Relaxed structures: Cd8GaP15

A second Ga atom was put on P sites at different distances from the first, in Ga-doped CdP2. All runs used one cell of 24 atoms, in which the atoms and the lattice relaxed.

Cd8GaP15 (P1), relaxed in HSE06:
24
Lattice="-0.2119 -5.3914 -5.1719 0.0238 5.4909 -5.2747 10.0217 0.2153 0.1782" pbc="T T T"
P 3.626 0.678 -9.421
P 9.823 -1.279 -8.535
P 4.709 -0.96 -8.49
Cd 8.338 0.732 -7.773
Cd 3.563 2.661 -7.5
P 0.98 -2.367 -7.05
P 6.068 -0.143 -6.961
Ga 0.928 3.114 -7.01
P -0.111 -3.966 -6.06
P 9.867 1.521 -5.877
P 4.823 -3.979 -5.817
P 5.038 1.392 -5.829
Cd 6.418 -2.011 -5.186
Cd 1.437 -0.525 -5.221
Cd 1.735 5.018 -5.209
Cd 6.526 3.476 -5.123
P 8.628 -2.887 -4.302
P 3.734 0.448 -4.326
P 8.788 2.567 -4.301
P 9.797 -1.316 -3.359
P 4.969 -1.014 -3.286
Cd 8.456 0.743 -2.489
Cd 3.522 2.317 -2.549
P 6.179 -0.131 -1.659

Cd8GaP15 (P1), relaxed in PBEsol:
24
Lattice="-0.2186 -5.3318 -5.1071 0.0229 5.4419 -5.2208 9.9222 0.2205 0.1851" pbc="T T T"
P 3.549 0.694 -9.297
P 9.722 -1.226 -8.438
P 4.643 -0.957 -8.395
Cd 8.243 0.745 -7.691
Cd 3.494 2.638 -7.405
P 0.978 -2.322 -6.959
P 6.021 -0.137 -6.879
Ga 0.923 3.095 -6.919
P -0.11 -3.936 -5.99
P 4.988 1.409 -5.76
P 9.774 1.486 -5.815
P 4.764 -3.906 -5.737
Cd 1.729 4.95 -5.183
Cd 6.357 -1.976 -5.129
Cd 1.44 -0.525 -5.147
Cd 6.466 3.458 -5.07
P 3.675 0.451 -4.267
P 8.69 2.548 -4.255
P 8.525 -2.845 -4.229
P 9.69 -1.263 -3.296
P 4.912 -1.025 -3.245
Cd 3.491 2.299 -2.516
Cd 8.355 0.769 -2.447
P 6.129 -0.129 -1.63

Cd8GaP15 (P1), relaxed in r2SCAN:
24
Lattice="-0.214 -5.3839 -5.1629 0.0238 5.4882 -5.2706 9.9933 0.2176 0.1804" pbc="T T T"
P 3.593 0.676 -9.409
P 9.79 -1.263 -8.516
P 4.683 -0.959 -8.477
Cd 8.31 0.747 -7.765
Cd 3.535 2.648 -7.492
P 0.98 -2.364 -7.038
P 6.053 -0.134 -6.954
Ga 0.939 3.119 -6.998
P -0.111 -3.962 -6.049
P 9.85 1.524 -5.876
P 4.808 -3.964 -5.798
P 5.025 1.4 -5.817
Cd 6.405 -1.994 -5.182
Cd 1.437 -0.529 -5.213
Cd 1.726 4.989 -5.226
Cd 6.512 3.487 -5.12
P 8.601 -2.874 -4.286
P 3.716 0.443 -4.317
P 8.765 2.573 -4.303
P 9.773 -1.306 -3.336
P 4.949 -1.022 -3.275
Cd 8.426 0.76 -2.488
Cd 3.515 2.311 -2.543
P 6.163 -0.124 -1.655

Cd4GaP7 (P1), close pair, relaxed in HSE06:
24
Lattice="-0.0968 -5.5287 -5.4048 0.0923 5.3601 -5.2324 9.9838 0.1749 0.0077" pbc="T T T"
P 3.877 0.358 -9.837
P 4.896 -1.215 -8.768
P 9.835 -1.497 -8.734
Cd 3.547 2.268 -8.161
Cd 8.372 0.503 -7.967
P 6.102 -0.296 -7.164
P 1.091 -2.512 -7.13
Ga 1.584 3.108 -6.661
P 4.991 -4.237 -6.294
P -0.032 -4.122 -6.152
P 5 1.294 -6.162
P 9.905 1.666 -6.139
Cd 1.603 -0.438 -5.625
Cd 6.385 -2.18 -5.454
Cd 6.519 3.26 -5.227
Cd 1.681 4.974 -4.935
P 8.552 -3.178 -4.678
P 3.789 0.414 -4.528
P 8.82 2.434 -4.371
P 4.985 -1.116 -3.548
Ga 9.909 -1.903 -3.315
Cd 3.465 2.244 -2.666
Cd 8.631 0.53 -2.606
P 6.222 -0.278 -1.898

Cd4GaP7 (P1), close pair, relaxed in PBEsol:
24
Lattice="-0.111 -5.4478 -5.3452 0.0947 5.2859 -5.1789 9.8989 0.189 0.0184" pbc="T T T"
P 3.819 0.374 -9.737
P 4.844 -1.204 -8.675
P 9.745 -1.432 -8.626
Cd 3.497 2.252 -8.072
Cd 8.292 0.541 -7.866
P 6.056 -0.271 -7.082
P 1.081 -2.481 -7.036
Ga 1.556 3.043 -6.583
P 4.949 -4.141 -6.232
P -0.06 -4.109 -6.099
P 4.935 1.318 -6.097
P 9.816 1.622 -6.059
Cd 6.338 -2.129 -5.392
Cd 1.538 -0.492 -5.445
Cd 6.463 3.226 -5.171
Cd 1.677 4.894 -4.872
P 8.476 -3.103 -4.601
P 3.723 0.428 -4.467
P 8.723 2.418 -4.316
P 4.936 -1.108 -3.516
Ga 0.006 -1.961 -3.384
Cd 8.538 0.529 -2.595
Cd 3.434 2.231 -2.634
P 6.191 -0.279 -1.876

Cd4GaP7 (P1), close pair, relaxed in r2SCAN:
24
Lattice="-0.106 -5.4972 -5.3953 0.0828 5.3373 -5.2308 9.9844 0.1734 0.0252" pbc="T T T"
P 3.848 0.357 -9.819
P 9.829 -1.467 -8.705
P 4.879 -1.209 -8.746
Cd 3.534 2.254 -8.122
Cd 8.368 0.535 -7.935
P 6.099 -0.281 -7.151
P 1.082 -2.5 -7.12
Ga 1.531 3.08 -6.707
P 4.983 -4.205 -6.269
P -0.045 -4.113 -6.146
P 4.99 1.295 -6.135
P 9.899 1.639 -6.097
Cd 1.575 -0.473 -5.55
Cd 6.387 -2.161 -5.442
Cd 6.513 3.252 -5.21
Cd 1.683 4.916 -4.965
P 8.555 -3.135 -4.652
P 3.776 0.403 -4.505
P 8.807 2.439 -4.349
P 4.983 -1.123 -3.532
Ga 9.931 -1.814 -3.366
Cd 3.46 2.23 -2.651
Cd 8.606 0.538 -2.593
P 6.222 -0.277 -1.883

Cd4GaP7 (P1), middle pair, relaxed in HSE06:
24
Lattice="-0.247 -5.4437 -5.2381 0.1985 5.4451 -5.2431 10.1051 0.4052 0.0467" pbc="T T T"
P 3.797 0.677 -9.533
P 0.044 -1.382 -8.779
P 4.8 -0.95 -8.502
Cd 8.497 0.846 -7.959
Cd 3.712 2.641 -7.599
P 1.052 -2.335 -7.104
Ga 1.115 3.175 -7.094
P 6.209 -0.097 -7.041
P 0.073 1.309 -6.322
P -0.165 -3.937 -6.209
P 4.913 -4.006 -5.917
P 5.094 1.369 -5.879
Cd 6.447 -1.978 -5.283
Cd 1.53 -0.529 -5.272
Cd 1.929 5.089 -5.257
Cd 6.587 3.221 -4.895
P 8.722 -2.693 -4.507
Ga 9.228 2.676 -4.448
P 3.816 0.443 -4.341
P 9.83 -1.045 -3.61
P 5.056 -1.02 -3.305
Cd 8.375 0.855 -2.561
Cd 3.61 2.338 -2.558
P 6.255 -0.192 -1.61

Cd4GaP7 (P1), middle pair, relaxed in PBEsol:
24
Lattice="-0.2537 -5.3861 -5.1915 0.1948 5.3892 -5.1979 9.9602 0.4097 0.0569" pbc="T T T"
P 3.705 0.673 -9.44
P 0.033 -1.352 -8.708
P 4.725 -0.963 -8.435
Cd 8.347 0.847 -7.887
Cd 3.619 2.59 -7.547
P 1.032 -2.291 -7.023
P 6.131 -0.098 -6.97
Ga 1.09 3.178 -6.998
P 0.084 1.273 -6.288
P -0.175 -3.91 -6.141
P 4.834 -3.948 -5.862
P 5.016 1.383 -5.826
Cd 6.342 -1.954 -5.235
Cd 1.521 -0.527 -5.205
Cd 1.908 5.011 -5.244
Cd 6.526 3.21 -4.88
P 8.575 -2.657 -4.427
Ga 9.11 2.625 -4.389
P 3.736 0.455 -4.288
P 9.681 -0.997 -3.553
P 4.969 -1.03 -3.272
Cd 8.242 0.904 -2.541
Cd 3.56 2.324 -2.53
P 6.187 -0.199 -1.589

Cd4GaP7 (P1), middle pair, relaxed in r2SCAN:
24
Lattice="-0.2495 -5.4388 -5.2459 0.1999 5.4415 -5.2522 10.036 0.4113 0.0481" pbc="T T T"
P 3.754 0.67 -9.557
P 0.039 -1.381 -8.791
P 4.763 -0.95 -8.518
Cd 8.439 0.86 -7.971
Cd 3.669 2.621 -7.634
P 1.04 -2.327 -7.109
P 6.171 -0.086 -7.053
Ga 1.109 3.181 -7.077
P 0.063 1.321 -6.313
P -0.164 -3.936 -6.203
P 4.883 -3.999 -5.924
P 5.057 1.382 -5.89
Cd 6.401 -1.963 -5.296
Cd 1.52 -0.53 -5.279
Cd 1.919 5.046 -5.299
Cd 6.553 3.248 -4.932
P 8.659 -2.683 -4.498
Ga 9.155 2.671 -4.429
P 3.78 0.451 -4.347
P 9.781 -1.048 -3.597
P 5.012 -1.022 -3.31
Cd 8.333 0.882 -2.577
Cd 3.589 2.337 -2.561
P 6.226 -0.186 -1.621

Cd4GaP7 (P1), far pair, relaxed in HSE06:
24
Lattice="-0.1575 -5.3547 -5.2097 0.065 5.4957 -5.356 10.1276 0.2003 0.0881" pbc="T T T"
P 3.798 0.643 -9.575
P -0.062 -1.379 -8.746
P 4.941 -0.949 -8.632
Cd 8.501 0.766 -7.83
Cd 3.581 2.62 -7.638
P 1.214 -2.196 -7.185
Ga 0.975 3.197 -7.185
P 6.23 -0.139 -7.039
P 5.136 1.391 -5.955
P 10.017 1.647 -5.973
P 4.895 -3.991 -5.922
Ga 0.207 -3.888 -5.926
Cd 6.47 -2.041 -5.264
Cd 1.486 -0.428 -5.308
Cd 1.873 4.876 -5.318
Cd 6.659 3.451 -5.246
P 8.663 -2.931 -4.352
P 3.829 0.466 -4.423
P 8.946 2.639 -4.373
P 9.874 -1.281 -3.556
P 4.994 -1.047 -3.368
Cd 8.271 0.637 -2.934
Cd 3.634 2.354 -2.669
P 6.2 -0.183 -1.719

Cd4GaP7 (P1), far pair, relaxed in PBEsol:
24
Lattice="-0.1444 -5.292 -5.1969 0.1242 5.3709 -5.2822 9.9934 0.2419 0.0209" pbc="T T T"
P 3.785 0.65 -9.543
P -0.001 -1.371 -8.622
P 4.908 -0.966 -8.612
Cd 8.438 0.767 -7.753
Cd 3.552 2.554 -7.619
P 1.252 -2.25 -7.073
Ga 1.043 3.222 -7.141
P 6.202 -0.148 -7.016
Ga 0.005 -4.017 -6.128
P 4.865 -3.91 -5.957
P 9.974 1.698 -5.98
P 5.105 1.388 -5.944
Cd 6.446 -2.021 -5.264
Cd 1.527 -0.451 -5.295
Cd 6.621 3.381 -5.2
Cd 1.895 4.728 -5.191
P 8.618 -2.93 -4.4
P 3.798 0.453 -4.419
P 8.88 2.613 -4.35
P 9.736 -1.202 -3.685
P 4.975 -1.062 -3.379
Cd 8.261 0.67 -2.823
Cd 3.608 2.309 -2.69
P 6.165 -0.179 -1.734

Cd4GaP7 (P1), far pair, relaxed in r2SCAN:
24
Lattice="-0.1318 -5.3652 -5.2271 0.1047 5.4619 -5.3296 10.0658 0.2138 0.0269" pbc="T T T"
P 3.808 0.624 -9.623
P -0.009 -1.394 -8.702
P 4.933 -0.975 -8.667
Cd 8.496 0.756 -7.841
Cd 3.584 2.576 -7.678
P 1.27 -2.233 -7.155
Ga 1.047 3.189 -7.189
P 6.23 -0.15 -7.076
Ga 0.122 -3.958 -6.065
P 4.91 -3.998 -5.978
P 5.143 1.378 -5.982
P 10.01 1.679 -6.008
Cd 6.473 -2.048 -5.305
Cd 1.511 -0.448 -5.309
Cd 1.851 4.836 -5.299
Cd 6.65 3.427 -5.241
P 8.668 -2.958 -4.428
P 3.84 0.442 -4.448
P 8.936 2.633 -4.386
P 9.824 -1.276 -3.646
P 5.008 -1.067 -3.391
Cd 8.301 0.644 -2.898
Cd 3.627 2.325 -2.705
P 6.202 -0.183 -1.737

CdP2 (P1), relaxed in HSE06:
24
Lattice="-0.001 -5.4403 -5.2069 -0.0015 5.4402 -5.2065 9.9355 0.0001 0.0034" pbc="T T T"
P 3.777 0.326 -9.609
P 9.871 -1.498 -8.588
P 4.905 -1.221 -8.588
Cd 8.425 0.54 -7.809
Cd 3.455 2.179 -7.811
P 1.187 -2.394 -7.006
P 6.153 -0.327 -7.005
P 1.185 3.045 -7.008
P 5.028 -4.217 -5.985
P 0.061 -3.943 -5.989
P 5.027 1.224 -5.986
P 0.061 1.495 -5.987
Cd 6.476 -2.181 -5.207
Cd 1.509 -0.541 -5.208
Cd 6.474 3.262 -5.207
Cd 1.506 4.9 -5.208
P 8.748 -3.044 -4.401
P 3.781 0.325 -4.402
P 8.744 2.396 -4.402
P 9.874 -1.496 -3.381
P 4.906 -1.226 -3.382
Cd 8.426 0.541 -2.603
Cd 3.459 2.18 -2.604
P 6.154 -0.324 -1.801

CdP2 (P1), relaxed in PBEsol:
24
Lattice="0 -5.3846 -5.1586 0.003 5.387 -5.1608 9.8505 0.0033 -0.0018" pbc="T T T"
P 3.734 0.332 -9.522
P 9.791 -1.456 -8.519
P 4.863 -1.229 -8.518
Cd 8.353 0.547 -7.743
Cd 3.427 2.154 -7.744
P 1.196 -2.362 -6.941
P 6.122 -0.325 -6.943
P 1.196 3.025 -6.94
P 4.989 -4.152 -5.937
P 0.065 -3.923 -5.935
P 4.99 1.235 -5.938
P 0.066 1.464 -5.937
Cd 6.425 -2.148 -5.163
Cd 1.502 -0.54 -5.162
Cd 6.428 3.238 -5.164
Cd 1.503 4.845 -5.163
P 8.655 -3.018 -4.362
P 3.732 0.33 -4.362
P 8.658 2.368 -4.362
P 9.788 -1.457 -3.359
P 4.862 -1.23 -3.357
Cd 8.351 0.545 -2.583
Cd 3.426 2.153 -2.583
P 6.121 -0.326 -1.782

CdP2 (P1), relaxed in r2SCAN:
24
Lattice="-0.0006 -5.432 -5.2023 0.0013 5.4318 -5.2018 9.9286 0.0024 0.0003" pbc="T T T"
P 3.775 0.321 -9.604
P 9.864 -1.482 -8.583
P 4.902 -1.228 -8.58
Cd 8.418 0.551 -7.806
Cd 3.455 2.168 -7.806
P 1.189 -2.395 -7.003
P 6.156 -0.32 -7.003
P 1.193 3.038 -7.002
P 5.028 -4.2 -5.981
P 0.064 -3.944 -5.979
P 5.029 1.226 -5.978
P 0.064 1.488 -5.98
Cd 6.475 -2.165 -5.205
Cd 1.51 -0.549 -5.206
Cd 6.478 3.264 -5.204
Cd 1.512 4.884 -5.205
P 8.737 -3.035 -4.401
P 3.77 0.323 -4.4
P 8.742 2.396 -4.399
P 9.865 -1.488 -3.379
P 4.9 -1.225 -3.379
Cd 8.418 0.549 -2.603
Cd 3.452 2.169 -2.604
P 6.155 -0.32 -1.799
